Relaxed structures: CdHgZnS3

In strained CdHgZnS3, one Zn atom in 4 was replaced by Mn, Cu or In. All runs used one cell of 24 atoms, in which the atoms and the lattice normal to the strained plane relaxed.

CdHgZnS3 (P3m1), under +2% of biaxial strain in the (0001) plane (on the ordered crystal's own axes), relaxed in optB88-vdW (SIESTA):
{"group": "P3m1", "cell": {"a": 4.17, "c": 9.938}, "sites": [["Cd", "1b", "1/3", "2/3", 0.3255], ["Hg", "1c", "2/3", "1/3", 0.6742], ["S", "1a", 0, 0, 0.7659], ["S", "1b", "1/3", "2/3", 0.0669], ["S", "1c", "2/3", "1/3", 0.4135], ["Zn", "1a", 0, 0, 0.004]]}

Mn substituting for Zn in CdHgZnS3 (P3m1), under +2% of biaxial strain in the (0001) plane (on the ordered crystal's own axes), 1 in 4, spin-polarized, relaxed in PBE (Quantum ESPRESSO):
{"group": "P3m1", "cell": {"a": 8.34, "c": 9.927}, "sites": [["Cd", "1c", "2/3", "1/3", 0.6754], ["Cd", "3d", 0.1674, 0.3348, 0.6738], ["Hg", "1b", "1/3", "2/3", 0.3237], ["Hg", "3d", 0.3329, 0.1665, 0.3273], ["Mn", "1a", 0, 0, 0.9926], ["S", "1a", 0, 0, 0.2333], ["S", "1b", "1/3", "2/3", 0.5838], ["S", "1c", "2/3", "1/3", 0.9339], ["S", "3d", 0.1688, 0.3376, 0.9329], ["S", "3d", 0.3333, 0.1667, 0.5867], ["S", "3d", 0.5004, 0.0008, 0.2341], ["Zn", "3d", 0.0012, 0.5006, 0.9975]]}

Mn substituting for Zn in CdHgZnS3 (P3m1), under +2% of biaxial strain in the (0001) plane (on the ordered crystal's own axes), 1 in 4, spin-polarized, relaxed in optB88-vdW (SIESTA):
{"group": "P3m1", "cell": {"a": 8.34, "c": 9.937}, "sites": [["Cd", "1c", "2/3", "1/3", 0.6752], ["Cd", "3d", 0.1674, 0.3347, 0.6747], ["Hg", "1b", "1/3", "2/3", 0.3234], ["Hg", "3d", 0.3322, 0.1661, 0.3269], ["Mn", "1a", 0, 0, 0.992], ["S", "1a", 0, 0, 0.2321], ["S", "1b", "1/3", "2/3", 0.5849], ["S", "1c", "2/3", "1/3", 0.9336], ["S", "3d", 0.1679, 0.3358, 0.9335], ["S", "3d", 0.333, 0.1665, 0.5875], ["S", "3d", 0.5004, 0.0009, 0.2344], ["Zn", "3d", 0.0012, 0.5006, 0.9959]]}

Cu substituting for Zn in CdHgZnS3 (P3m1), under +2% of biaxial strain in the (0001) plane (on the ordered crystal's own axes), 1 in 4, spin-polarized, relaxed in PBE (Quantum ESPRESSO):
{"group": "P3m1", "cell": {"a": 8.34, "c": 9.854}, "sites": [["Cd", "1c", "2/3", "1/3", 0.6741], ["Cd", "3d", 0.1665, 0.3329, 0.6771], ["Cu", "1a", 0, 0, 0.9944], ["Hg", "1b", "1/3", "2/3", 0.3262], ["Hg", "3d", 0.3287, 0.1643, 0.3244], ["S", "1a", 0, 0, 0.2251], ["S", "1b", "1/3", "2/3", 0.5874], ["S", "1c", "2/3", "1/3", 0.9339], ["S", "3d", 0.1652, 0.3303, 0.9362], ["S", "3d", 0.3322, 0.1661, 0.5855], ["S", "3d", 0.5002, 0.0004, 0.2347], ["Zn", "3d", 0.0047, 0.5023, 0.9951]]}

Cu substituting for Zn in CdHgZnS3 (P3m1), under +2% of biaxial strain in the (0001) plane (on the ordered crystal's own axes), 1 in 4, spin-polarized, relaxed in optB88-vdW (SIESTA):
{"group": "P3m1", "cell": {"a": 8.34, "c": 9.872}, "sites": [["Cd", "1c", "2/3", "1/3", 0.6749], ["Cd", "3d", 0.1665, 0.3331, 0.6778], ["Cu", "1a", 0, 0, 0.9914], ["Hg", "1b", "1/3", "2/3", 0.3258], ["Hg", "3d", 0.3286, 0.1643, 0.3244], ["S", "1a", 0, 0, 0.2256], ["S", "1b", "1/3", "2/3", 0.5882], ["S", "1c", "2/3", "1/3", 0.9345], ["S", "3d", 0.1652, 0.3303, 0.9364], ["S", "3d", 0.3322, 0.1661, 0.5865], ["S", "3d", 0.5003, 0.0006, 0.2349], ["Zn", "3d", 0.0051, 0.5026, 0.9932]]}

In substituting for Zn in CdHgZnS3 (P3m1), under +2% of biaxial strain in the (0001) plane (on the ordered crystal's own axes), 1 in 4, relaxed in PBE (Quantum ESPRESSO):
{"group": "P3m1", "cell": {"a": 8.34, "c": 10.099}, "sites": [["Cd", "1c", "2/3", "1/3", 0.6772], ["Cd", "3d", 0.168, 0.336, 0.6687], ["Hg", "1b", "1/3", "2/3", 0.3229], ["Hg", "3d", 0.3419, 0.1709, 0.3312], ["In", "1a", 0, 0, 0.9977], ["S", "1a", 0, 0, 0.2473], ["S", "1b", "1/3", "2/3", 0.5798], ["S", "1c", "2/3", "1/3", 0.933], ["S", "3d", 0.1745, 0.3489, 0.9273], ["S", "3d", 0.3346, 0.1673, 0.5876], ["S", "3d", 0.5002, 0.0005, 0.2321], ["Zn", "3d", 0.5022, 0.0045, 0.0005]]}

In substituting for Zn in CdHgZnS3 (P3m1), under +2% of biaxial strain in the (0001) plane (on the ordered crystal's own axes), 1 in 4, relaxed in optB88-vdW (SIESTA):
{"group": "P3m1", "cell": {"a": 8.34, "c": 10.119}, "sites": [["Cd", "1c", "2/3", "1/3", 0.6784], ["Cd", "3d", 0.1692, 0.3383, 0.6695], ["Hg", "1b", "1/3", "2/3", 0.3184], ["Hg", "3d", 0.3412, 0.1706, 0.333], ["In", "1a", 0, 0, 0.9949], ["S", "1a", 0, 0, 0.2502], ["S", "1b", "1/3", "2/3", 0.576], ["S", "1c", "2/3", "1/3", 0.9333], ["S", "3d", 0.1777, 0.3554, 0.9263], ["S", "3d", 0.3345, 0.1673, 0.5896], ["S", "3d", 0.501, 0.0021, 0.2324], ["Zn", "3d", 0.5021, 0.0042, 0.9988]]}
